Li2AlGaTeSe3 (P1)

Li2AlGaTeSe3 was derived from CuGaTe2 (I-42d) by making a 2 + 2 superlattice of Ga and Al (110) planes, then replacing Cu by Li, then replacing 75% of the Te by Se in an ordered pattern.

How was it computed?
PBEsol: plane-wave DFT (GPAW), gave the structure
HSE06: hybrid DFT (VASP), at the PBEsol geometry

Computing times, on virtual CPUs of a shared Intel Xeon server
Method | k-points | One run
PBEsol (GPAW) | 4×4×3 | 3.2 min on 2 CPUs
r2SCAN (VASP) | 4×4×3 | not given
MS1 (VASP) | 4×4×3 | not given
HSE06 (VASP) | 2×2×2 | not given
PBE0 (VASP) | 2×2×2 | not given
One run is the wall time to compute the 16-atom cell from scratch, at fixed geometry with those k-points, plus any analysis of its bands, orbitals and charges, which differs between methods.

Spin-orbit coupling is left out of the properties listed below, though the crystal holds Te.

Where are the atoms?
The crystal is triclinic (P1). Its primitive cell in extended XYZ format, in Å:
16
Lattice="2.0253 -6.6937 -0.1012 -6.8613 -0.2733 0.0044 0.0089 -0.1249 -8.4831" pbc="T T T"
Li 0.815 -3.494 -6.408
Li -3.629 -0.199 -2.116
Li -6.735 -0.466 -8.32
Li -2.307 -3.641 -4.149
Al -1.373 -6.829 -6.475
Al -6.825 -0.352 -4.326
Ga -5.814 -3.586 -2.176
Ga -2.396 -3.474 -0.125
Te -3.517 -2.735 -6.436
Te 0.951 -5.906 -2.243
Se -0.13 -2.601 -0.17
Se -2.557 -6.175 -4.482
Se 0.892 -6.029 -6.395
Se -3.542 -2.733 -2.133
Se -0.033 -2.48 -4.202
Se -2.417 -6.036 -8.484

What is known of its stability?
At 0 K, the machine-learned potential PET-OMat-S finds no imaginary vibration in a supercell of 32 atoms. Its PBEsol energy of mixing from Li2AlGaTe4 and Li2AlGaSe4 in the Pc structure is +7 meV/atom.

What does the calculation predict?
Method | Band gap (eV) | Formation energy (eV/atom) | Volume per atom (Å³)
PBEsol | 2.13 | −0.874 | 24.64
HSE06 | 3.14 | n/a | n/a

In PBEsol the gap is direct in this ordered cell; the valence edge is mainly Se p and Te p.